Crystal record: LiGaAs (P63/mmc)

LiGaAs was modelled from LiGaGe (P63mc) by replacing Ge by As.

PBEsol: plane-wave DFT, gave the structure
PET-OMAD-S: machine-learned potential, relaxed for itself

Computing times, on virtual CPUs of a shared Intel Xeon (Granite Rapids) server
Method | k-points | One run
PBEsol | 10×10×5 | 40 s on 1 CPU
r2SCAN | 10×10×5 | 20 s on 1 CPU
PET-OMAD-S | n/a | under 1 s on 1 CPU
One run is the wall time to compute the 6-atom cell from scratch, at fixed geometry with those k-points, plus any analysis of its bands, orbitals and charges, which differs between methods.

The cell's proportions changed by 33% as it relaxed. A machine-learned potential finds that this structure, once disturbed, distorts and gains at least 67 meV per atom. The plasma energy is the unscreened one, from the bands' slopes on the Fermi surface, which was sampled on a fine grid of its own, and not on the k-mesh. It is not the plasmon's energy, which is shifted by transitions between bands. Among metals that have been measured, Drude fits to optical data mostly come within 10% of such values for simple and noble metals. They are up to about 40% lower for transition metals and their compounds, and lower still for strongly correlated ones. The mean over directions is a root mean square, and can be far from the value in any one direction: here the values in the basal plane and along c differ by a factor of up to 1.5. The product ρλ of resistivity and mean free path follows from the Fermi surface alone, which was sampled on a fine grid of its own, and not on the k-mesh. It assumes one mean free path λ for all electrons, and gives neither ρ nor λ by itself. The smaller it is, the less resistivity a thin film's or wire's surfaces add. As a guide to real films it is rough: among metals that have been measured, fits to resistivity against thickness match it for some, and are larger for most, at times tenfold. The mean over directions is a harmonic one, and can be far from the value in any one direction: here the values in the basal plane and along c differ by a factor of up to 1.9.

The crystal is hexagonal (P63/mmc). Its primitive cell in POSCAR format:
LiGaAs
1.0
4.5807 0 0
-2.2903 3.967 0
0 0 5.564
Li Ga As
2 2 2
Direct
0 0 0.75
0 0 0.25
0.6667 0.3333 0.5
0.3333 0.6667 0
0.3333 0.6667 0.5
0.6667 0.3333 0

Property | PBEsol | PET-OMAD-S
Formation energy (eV/atom) | −0.325 | −0.299
Volume per atom (Å³) | 16.85 | 16.84
Drude plasma energy (mean over directions), in eV | 5.85 | n/a
Resistivity times mean free path, ρλ (mean over directions), in 10⁻¹⁶ Ω m² | 14.9 | n/a

It has no band gap in PBEsol.

At 0 K, PBEsol finds almost no stiffness against one strain.